Relaxed structures: Mo3Ir

In Mo3Ir, a fraction x of the Ir atoms was replaced by Co. Every composition used one cell of 16 atoms with 4 of these sites, and the atoms and the lattice relaxed.

Mo3Ir (Pm-3n), relaxed in r2SCAN (VASP):
{"group": "Pm-3n", "cell": {"a": 4.974}, "sites": [["Ir", "2a", 0, 0, 0], ["Mo", "6c", 0, 0.5, 0.25]]}

Mo12CoIr3 (Fm-3), spin-polarized, relaxed in PBEsol (Quantum ESPRESSO):
{"group": "Fm-3", "cell": {"a": 9.822}, "sites": [["Co", "4a", 0, 0, 0], ["Ir", "4b", 0, 0, 0.5], ["Ir", "8c", 0.25, 0.25, 0.25], ["Mo", "48h", 0, 0.246, 0.1241]]}

Mo6CoIr (Pm-3), spin-polarized, relaxed in r2SCAN (VASP):
{"group": "Pm-3", "cell": {"a": 4.931}, "sites": [["Co", "1a", 0, 0, 0], ["Ir", "1b", 0.5, 0.5, 0.5], ["Mo", "6f", 0, 0.5, 0.2465]]}

Mo6CoIr (Pm-3), spin-polarized, relaxed in PBEsol (Quantum ESPRESSO):
{"group": "Pm-3", "cell": {"a": 4.888}, "sites": [["Co", "1a", 0, 0, 0], ["Ir", "1b", 0.5, 0.5, 0.5], ["Mo", "6f", 0, 0.5, 0.2463]]}

Mo12Co3Ir (Fm-3), spin-polarized, relaxed in PBEsol (Quantum ESPRESSO):
{"group": "Fm-3", "cell": {"a": 9.714}, "sites": [["Co", "4a", 0, 0, 0], ["Co", "8c", 0.25, 0.25, 0.25], ["Ir", "4b", 0, 0, 0.5], ["Mo", "48h", 0, 0.1258, 0.2465]]}

Mo3Co (Pm-3n), spin-polarized, relaxed in r2SCAN (VASP):
{"group": "Pm-3n", "cell": {"a": 4.879}, "sites": [["Co", "2a", 0, 0, 0], ["Mo", "6c", 0, 0.5, 0.25]]}
